Relaxed structures: Mg3Sn5O8

Sheets with different numbers of (001) layers were taken from layered Mg3Sn5O8, stacked as in the bulk. Indices refer to the conventional cell of the ordered crystal (Cmm2). Each sheet stands free in vacuum, and its atoms and in-plane lattice relaxed.

Mg3Sn5O8 (Cmm2), relaxed in rev-vdW-DF2 (VASP):
{"group": "Cmm2", "cell": {"a": 10.919, "b": 10.956, "c": 4.814}, "sites": [["Mg", "2b", 0, 0.5, 0.9281], ["Mg", "4e", 0, 0.2467, 0.1104], ["O", "8f", 0.1239, 0.1224, 0.9998], ["O", "8f", 0.1261, 0.3728, 0.0135], ["Sn", "2a", 0, 0, 0.7647], ["Sn", "4c", 0.25, 0.25, 0.7756], ["Sn", "4d", 0.2465, 0, 0.2411]]}

Mg3Sn5O8 (Cmm2), relaxed in r2SCAN+D3(BJ) (VASP):
{"group": "Cmm2", "cell": {"a": 10.761, "b": 10.824, "c": 4.732}, "sites": [["Mg", "2b", 0, 0.5, 0.9211], ["Mg", "4e", 0, 0.2466, 0.1166], ["O", "8f", 0.1243, 0.1221, 0.9997], ["O", "8f", 0.1264, 0.3726, 0.0124], ["Sn", "2a", 0, 0, 0.7638], ["Sn", "4c", 0.25, 0.25, 0.7739], ["Sn", "4d", 0.2473, 0, 0.2427]]}

A sheet of Mg3Sn5O8 (Cmm2), 1 layer, relaxed in HSE06+D3 (VASP):
16
Lattice="7.6661 0.016 0 -0.0101 7.6661 0 0 0 15.294" pbc="T T F"
Sn 1.869 1.876 6.51
Sn 5.787 5.806 6.51
Mg 5.769 1.907 7.193
Mg 1.887 5.775 7.193
O 3.822 1.889 7.571
O 1.876 3.829 7.571
O 5.78 3.853 7.571
O 3.834 5.793 7.571
O 1.889 0.02 7.663
O 0.013 1.889 7.663
O 7.643 5.793 7.663
O 5.767 7.662 7.663
Mg 3.828 3.841 7.933
Sn 3.833 0.008 8.738
Sn -0.005 3.833 8.738
Sn 0 0 8.823

A sheet of Mg3Sn5O8 (Cmm2), 1 layer, relaxed in rev-vdW-DF2 (VASP):
16
Lattice="7.7484 0.0167 0 -0.0097 7.7484 0 0 0 15.294" pbc="T T F"
Sn 1.89 1.897 6.496
Sn 5.849 5.869 6.496
Mg 5.832 1.927 7.189
Mg 1.907 5.838 7.189
O 3.87 1.916 7.57
O 1.903 3.876 7.57
O 5.836 3.889 7.57
O 3.869 5.849 7.57
O 1.909 0.015 7.662
O 0.008 1.909 7.662
O 7.73 5.856 7.662
O 5.829 7.75 7.662
Mg 3.869 3.883 7.935
Sn 0 0 8.838
Sn 3.874 0.008 8.752
Sn -0.005 3.874 8.752

A sheet of Mg3Sn5O8 (Cmm2), 1 layer, relaxed in r2SCAN+D3(BJ) (VASP):
16
Lattice="7.6605 0.0153 0 -0.0108 7.6605 0 0 0 15.294" pbc="T T F"
Sn 1.868 1.874 6.504
Sn 5.782 5.802 6.504
Mg 5.766 1.904 7.185
Mg 1.884 5.772 7.185
O 3.821 1.888 7.568
O 1.875 3.828 7.568
O 5.774 3.848 7.568
O 3.828 5.787 7.568
O 1.888 0.019 7.665
O 0.012 1.888 7.665
O 7.637 5.788 7.665
O 5.762 7.657 7.665
Mg 3.825 3.838 7.939
Sn 3.83 0.008 8.745
Sn -0.005 3.83 8.745
Sn 0 0 8.835

A sheet of Mg3Sn5O8 (Cmm2), 2 layers, relaxed in HSE06+D3 (VASP):
32
Lattice="7.6512 0.0078 0 -0.0182 7.6512 0 0 0 20.1079" pbc="T T F"
Sn 1.872 1.878 6.466
Sn 5.761 5.781 6.466
Mg 5.753 1.9 7.13
Mg 1.88 5.759 7.13
O 3.815 1.881 7.519
O 1.868 3.822 7.519
O 5.765 3.837 7.519
O 3.818 5.778 7.519
O 1.882 0.015 7.616
O 0.008 1.882 7.616
O 7.625 5.777 7.616
O 5.751 7.644 7.616
Mg 3.816 3.83 7.931
Sn 3.826 0.004 8.69
Sn -0.009 3.826 8.69
Sn 0 0 8.757
Sn 1.876 1.883 11.382
Sn 5.757 5.776 11.382
Mg 5.76 1.892 12.025
Mg 1.873 5.767 12.025
O 1.888 0.025 12.513
O 0.019 1.888 12.513
O 3.818 1.886 12.451
O 1.873 3.825 12.451
O 5.76 3.835 12.451
O 3.815 5.773 12.451
O 7.614 5.771 12.513
O 5.745 7.634 12.513
Mg 3.816 3.83 12.836
Sn 3.826 0.004 13.6
Sn -0.009 3.826 13.6
Sn 0 0 13.666

A sheet of Mg3Sn5O8 (Cmm2), 2 layers, relaxed in rev-vdW-DF2 (VASP):
32
Lattice="7.7424 0.0097 0 -0.0166 7.7424 0 0 0 20.1079" pbc="T T F"
Sn 1.895 1.902 6.456
Sn 5.83 5.85 6.456
Mg 5.823 1.923 7.131
Mg 1.903 5.829 7.131
O 3.868 1.912 7.524
O 1.899 3.874 7.524
O 5.827 3.878 7.524
O 3.858 5.84 7.524
O 1.906 0.01 7.618
O 0.003 1.906 7.618
O 7.722 5.846 7.618
O 5.82 7.742 7.618
Mg 3.863 3.876 7.93
Sn 3.871 0.005 8.71
Sn -0.008 3.871 8.71
Sn 0 0 8.777
Sn 1.901 1.907 11.361
Sn 5.825 5.845 11.361
Mg 5.829 1.917 12.02
Mg 1.897 5.835 12.02
O 3.87 1.916 12.448
O 1.903 3.877 12.448
O 5.823 3.875 12.448
O 3.855 5.836 12.448
O 1.912 0.019 12.505
O 0.012 1.912 12.505
O 7.714 5.84 12.505
O 5.814 7.733 12.505
Mg 3.863 3.876 12.837
Sn 3.871 0.005 13.608
Sn -0.008 3.871 13.608
Sn 0 0 13.672

A sheet of Mg3Sn5O8 (Cmm2), 2 layers, relaxed in r2SCAN+D3(BJ) (VASP):
32
Lattice="7.6498 0.0047 0 -0.0213 7.6498 0 0 0 20.1079" pbc="T T F"
Sn 1.873 1.879 6.504
Sn 5.755 5.775 6.504
Mg 5.751 1.897 7.163
Mg 1.877 5.758 7.163
O 3.816 1.882 7.562
O 1.869 3.823 7.562
O 5.76 3.832 7.562
O 3.812 5.773 7.562
O 1.882 0.012 7.659
O 0.006 1.882 7.659
O 7.623 5.772 7.659
O 5.746 7.642 7.659
Mg 3.814 3.827 7.99
Sn 3.825 0.002 8.741
Sn -0.011 3.825 8.741
Sn 0 0 8.807
Sn 1.882 1.888 11.336
Sn 5.746 5.766 11.336
Mg 5.759 1.889 11.968
Mg 1.87 5.765 11.968
O 3.82 1.888 12.412
O 1.875 3.826 12.412
O 5.754 3.828 12.412
O 3.809 5.767 12.412
O 1.89 0.023 12.465
O 0.017 1.89 12.465
O 7.612 5.764 12.465
O 5.738 7.631 12.465
Mg 3.814 3.827 12.812
Sn 0 0 13.623
Sn 3.825 0.002 13.563
Sn -0.011 3.825 13.563
